Relaxed structures: Cd3HgS4

Biaxial strain was applied to Cd3HgS4 in the (11-20) plane. Positive strain is tensile. Indices refer to the conventional cell of the ordered crystal (R3m). On the cubic axes of the simpler crystal in which Cd and Hg aren't told apart, (11-20) is of the type {110}. The atoms and the rest of the lattice relaxed, so that the only stress is the imposed one.

Cd3HgS4 (R3m), relaxed in r2SCAN (VASP):
{"group": "R3m", "cell": {"a": 4.172, "c": 40.809}, "sites": [["Cd", "3a", 0, 0, 0.2501], ["Cd", "3a", 0, 0, 0.5005], ["Cd", "3a", 0, 0, 0.9999], ["Hg", "3a", 0, 0, 0.7498], ["S", "3a", 0, 0, 0.1876], ["S", "3a", 0, 0, 0.438], ["S", "3a", 0, 0, 0.6869], ["S", "3a", 0, 0, 0.9373]]}

Cd3HgS4 (R3m), relaxed in TM (VASP):
{"group": "R3m", "cell": {"a": 4.159, "c": 40.672}, "sites": [["Cd", "3a", 0, 0, 0.2501], ["Cd", "3a", 0, 0, 0.5005], ["Cd", "3a", 0, 0, 0.9998], ["Hg", "3a", 0, 0, 0.7497], ["S", "3a", 0, 0, 0.1876], ["S", "3a", 0, 0, 0.4381], ["S", "3a", 0, 0, 0.6868], ["S", "3a", 0, 0, 0.9373]]}

Cd3HgS4 (R3m), relaxed in AM05 (SIESTA):
{"group": "R3m", "cell": {"a": 4.136, "c": 40.269}, "sites": [["Cd", "3a", 0, 0, 0.0001], ["Cd", "3a", 0, 0, 0.4997], ["Cd", "3a", 0, 0, 0.7498], ["Hg", "3a", 0, 0, 0.2497], ["S", "3a", 0, 0, 0.0628], ["S", "3a", 0, 0, 0.313], ["S", "3a", 0, 0, 0.5624], ["S", "3a", 0, 0, 0.8125]]}

Cd3HgS4 (R3m), +1% biaxial strain in the (11-20) plane, relaxed in r2SCAN (VASP):
{"group": "Cm", "cell": {"a": 7.298, "b": 4.129, "c": 13.953, "beta": 100.04}, "sites": [["Cd", "2a", 0.2488, 0, 0.7497], ["Cd", "2a", 0.4987, 0.5, 0.999], ["Cd", "2a", 0.499, 0, 0.5008], ["Hg", "2a", 0.2466, 0.5, 0.2486], ["S", "2a", 0.189, 0.5, 0.0612], ["S", "2a", 0.1895, 0, 0.5634], ["S", "2a", 0.4392, 0, 0.3146], ["S", "2a", 0.4393, 0.5, 0.8126]]}

Cd3HgS4 (R3m), +1% biaxial strain in the (11-20) plane, relaxed in PBEsol (VASP):
{"group": "Cm", "cell": {"a": 7.236, "b": 4.094, "c": 13.834, "beta": 100.04}, "sites": [["Cd", "2a", 0.2487, 0, 0.7497], ["Cd", "2a", 0.4985, 0.5, 0.999], ["Cd", "2a", 0.499, 0, 0.5008], ["Hg", "2a", 0.2471, 0.5, 0.2488], ["S", "2a", 0.1888, 0.5, 0.0613], ["S", "2a", 0.1894, 0, 0.5634], ["S", "2a", 0.4392, 0.5, 0.8126], ["S", "2a", 0.4393, 0, 0.3145]]}

Cd3HgS4 (R3m), +1% biaxial strain in the (11-20) plane, relaxed in AM05 (SIESTA):
{"group": "Cm", "cell": {"a": 7.235, "b": 4.094, "c": 13.77, "beta": 100.09}, "sites": [["Cd", "2a", 0.2485, 0, 0.75], ["Cd", "2a", 0.4985, 0.5, 0.9992], ["Cd", "2a", 0.4987, 0, 0.5004], ["Hg", "2a", 0.2484, 0.5, 0.2502], ["S", "2a", 0.1888, 0.5, 0.0618], ["S", "2a", 0.189, 0, 0.5629], ["S", "2a", 0.4387, 0.5, 0.8123], ["S", "2a", 0.4394, 0, 0.3132]]}

Cd3HgS4 (R3m), +2% biaxial strain in the (11-20) plane, relaxed in r2SCAN (VASP):
{"group": "Cm", "cell": {"a": 7.371, "b": 4.088, "c": 14.092, "beta": 100.04}, "sites": [["Cd", "2a", 0.2475, 0, 0.7493], ["Cd", "2a", 0.4975, 0.5, 0.9986], ["Cd", "2a", 0.4978, 0, 0.5003], ["Hg", "2a", 0.2439, 0.5, 0.248], ["S", "2a", 0.1907, 0.5, 0.0617], ["S", "2a", 0.1912, 0, 0.564], ["S", "2a", 0.4404, 0, 0.315], ["S", "2a", 0.441, 0.5, 0.8132]]}

Cd3HgS4 (R3m), +2% biaxial strain in the (11-20) plane, relaxed in PBEsol (VASP):
{"group": "Cm", "cell": {"a": 7.308, "b": 4.054, "c": 13.971, "beta": 100.04}, "sites": [["Cd", "2a", 0.2474, 0, 0.7492], ["Cd", "2a", 0.4971, 0.5, 0.9986], ["Cd", "2a", 0.4978, 0, 0.5002], ["Hg", "2a", 0.2448, 0.5, 0.2482], ["S", "2a", 0.1904, 0.5, 0.0619], ["S", "2a", 0.1911, 0, 0.5639], ["S", "2a", 0.4406, 0, 0.3149], ["S", "2a", 0.4408, 0.5, 0.8131]]}

Cd3HgS4 (R3m), +2% biaxial strain in the (11-20) plane, relaxed in AM05 (SIESTA):
{"group": "Cm", "cell": {"a": 7.306, "b": 4.053, "c": 13.906, "beta": 100.09}, "sites": [["Cd", "2a", 0.2472, 0, 0.7494], ["Cd", "2a", 0.4971, 0, 0.4998], ["Cd", "2a", 0.4976, 0.5, 0.9988], ["Hg", "2a", 0.2461, 0.5, 0.2497], ["S", "2a", 0.1903, 0, 0.5633], ["S", "2a", 0.1907, 0.5, 0.0625], ["S", "2a", 0.4403, 0.5, 0.8129], ["S", "2a", 0.4407, 0, 0.3136]]}

Cd3HgS4 (R3m), +3% biaxial strain in the (11-20) plane, relaxed in r2SCAN (VASP):
{"group": "Cm", "cell": {"a": 7.443, "b": 4.049, "c": 14.23, "beta": 100.04}, "sites": [["Cd", "2a", 0.2464, 0, 0.7488], ["Cd", "2a", 0.4963, 0.5, 0.9982], ["Cd", "2a", 0.4967, 0, 0.4998], ["Hg", "2a", 0.2416, 0.5, 0.2474], ["S", "2a", 0.1921, 0.5, 0.0622], ["S", "2a", 0.1927, 0, 0.5645], ["S", "2a", 0.4415, 0, 0.3155], ["S", "2a", 0.4425, 0.5, 0.8136]]}

Cd3HgS4 (R3m), +3% biaxial strain in the (11-20) plane, relaxed in PBEsol (VASP):
{"group": "Cm", "cell": {"a": 7.38, "b": 4.015, "c": 14.108, "beta": 100.04}, "sites": [["Cd", "2a", 0.2462, 0, 0.7488], ["Cd", "2a", 0.4958, 0.5, 0.9982], ["Cd", "2a", 0.4966, 0, 0.4998], ["Hg", "2a", 0.2429, 0.5, 0.2476], ["S", "2a", 0.1917, 0.5, 0.0624], ["S", "2a", 0.1926, 0, 0.5644], ["S", "2a", 0.4419, 0, 0.3153], ["S", "2a", 0.4422, 0.5, 0.8136]]}

Cd3HgS4 (R3m), +3% biaxial strain in the (11-20) plane, relaxed in TM (VASP):
{"group": "Cm", "cell": {"a": 7.419, "b": 4.012, "c": 14.182, "beta": 100.04}, "sites": [["Cd", "2a", 0.2463, 0, 0.7486], ["Cd", "2a", 0.4963, 0, 0.4997], ["Cd", "2a", 0.4976, 0.5, 0.9978], ["Hg", "2a", 0.2363, 0.5, 0.2469], ["S", "2a", 0.1941, 0, 0.5648], ["S", "2a", 0.1952, 0.5, 0.0624], ["S", "2a", 0.4398, 0, 0.316], ["S", "2a", 0.4442, 0.5, 0.8139]]}

Cd3HgS4 (R3m), +3% biaxial strain in the (11-20) plane, relaxed in AM05 (SIESTA):
{"group": "Cm", "cell": {"a": 7.378, "b": 4.014, "c": 14.043, "beta": 100.09}, "sites": [["Cd", "2a", 0.2462, 0, 0.7489], ["Cd", "2a", 0.4962, 0, 0.4992], ["Cd", "2a", 0.4963, 0.5, 0.9985], ["Hg", "2a", 0.2438, 0.5, 0.2493], ["S", "2a", 0.1919, 0.5, 0.0631], ["S", "2a", 0.1919, 0, 0.5637], ["S", "2a", 0.4418, 0, 0.3139], ["S", "2a", 0.4419, 0.5, 0.8133]]}

Cd3HgS4 (R3m), +3% biaxial strain in the (11-20) plane, other dimensions held, relaxed in r2SCAN (VASP):
{"group": "Cm", "cell": {"a": 7.443, "b": 4.172, "c": 14.23, "beta": 100.04}, "sites": [["Cd", "2a", 0.2483, 0, 0.7496], ["Cd", "2a", 0.4982, 0.5, 0.999], ["Cd", "2a", 0.4986, 0, 0.5006], ["Hg", "2a", 0.2466, 0.5, 0.2485], ["S", "2a", 0.1892, 0.5, 0.0613], ["S", "2a", 0.1898, 0, 0.5636], ["S", "2a", 0.4395, 0.5, 0.8128], ["S", "2a", 0.4399, 0, 0.3147]]}

Cd3HgS4 (R3m), +3% biaxial strain in the (11-20) plane, other dimensions held, relaxed in PBEsol (VASP):
{"group": "Cm", "cell": {"a": 7.38, "b": 4.137, "c": 14.108, "beta": 100.04}, "sites": [["Cd", "2a", 0.2482, 0, 0.7495], ["Cd", "2a", 0.4979, 0.5, 0.999], ["Cd", "2a", 0.4986, 0, 0.5005], ["Hg", "2a", 0.2471, 0.5, 0.2487], ["S", "2a", 0.189, 0.5, 0.0616], ["S", "2a", 0.1898, 0, 0.5635], ["S", "2a", 0.4395, 0.5, 0.8127], ["S", "2a", 0.44, 0, 0.3145]]}

Cd3HgS4 (R3m), +3% biaxial strain in the (11-20) plane, other dimensions held, relaxed in AM05 (SIESTA):
{"group": "Cm", "cell": {"a": 7.378, "b": 4.136, "c": 14.043, "beta": 100.09}, "sites": [["Cd", "2a", 0.2484, 0, 0.7497], ["Cd", "2a", 0.4982, 0.5, 0.9994], ["Cd", "2a", 0.4984, 0, 0.4998], ["Hg", "2a", 0.2473, 0.5, 0.2503], ["S", "2a", 0.1893, 0.5, 0.0624], ["S", "2a", 0.1895, 0, 0.5628], ["S", "2a", 0.4393, 0, 0.313], ["S", "2a", 0.4395, 0.5, 0.8126]]}
